Computed properties of HfZr2S6 (I4/mmm)

This crystal was built from HfZr2O6 (I4/mmm; itself made from ZrO2 by substitution) by replacing O by S.

Method
We optimised the atoms and lattice with plane-wave PBE in VASP, keeping the symmetry. For comparison we relaxed it with the machine-learned potential MACE-MPA-0.

Computing times, on virtual CPUs of a shared server
Method | k-points | One run
PBE (VASP) | 8×8×8 | 3 min on 2 CPUs
SCAN (VASP) | 8×8×8 | 4.9 min on 4 CPUs
MACE-MPA-0 | n/a | under 1 s on 1 CPU
One run is the wall time to compute the 9-atom cell from scratch, at fixed geometry with those k-points, plus any analysis of its bands, orbitals and charges, which differs between methods.

A machine-learned potential finds that this structure, once disturbed, distorts and gains at least 257 meV per atom. The formation energy's elemental references include the S8 molecule.

Properties
Method | Formation energy (eV/atom) | Volume per atom (Å³)
PBE | −1.253 | 20.32
MACE-MPA-0 | −1.278 | 20.38

It has no band gap in PBE.

Stability
At 0 K, MACE-MPA-0 finds almost no stiffness against one strain.

Structure
The crystal is tetragonal (I4/mmm). Its primitive cell in JSON:
{"lattice_angstrom": [[0.0, -4.4168, 0.0], [-4.4168, 0.0, 0.0], [2.2084, -2.2084, -9.3756]], "species": ["S", "S", "S", "S", "S", "S", "Zr", "Zr", "Hf"], "fractional": [[0.4175, 0.0825, 0.1649], [0.25, 0.25, 0.5], [0.75, 0.75, 0.5], [0.5825, 0.9175, 0.8351], [0.0825, 0.4175, 0.8351], [0.9175, 0.5825, 0.1649], [0.3335, 0.6665, 0.333], [0.6665, 0.3335, 0.667], [0.0, 0.0, 0.0]]}

Hf has 8 S at 2.70 Å; Zr has 8 S at 2.71 Å.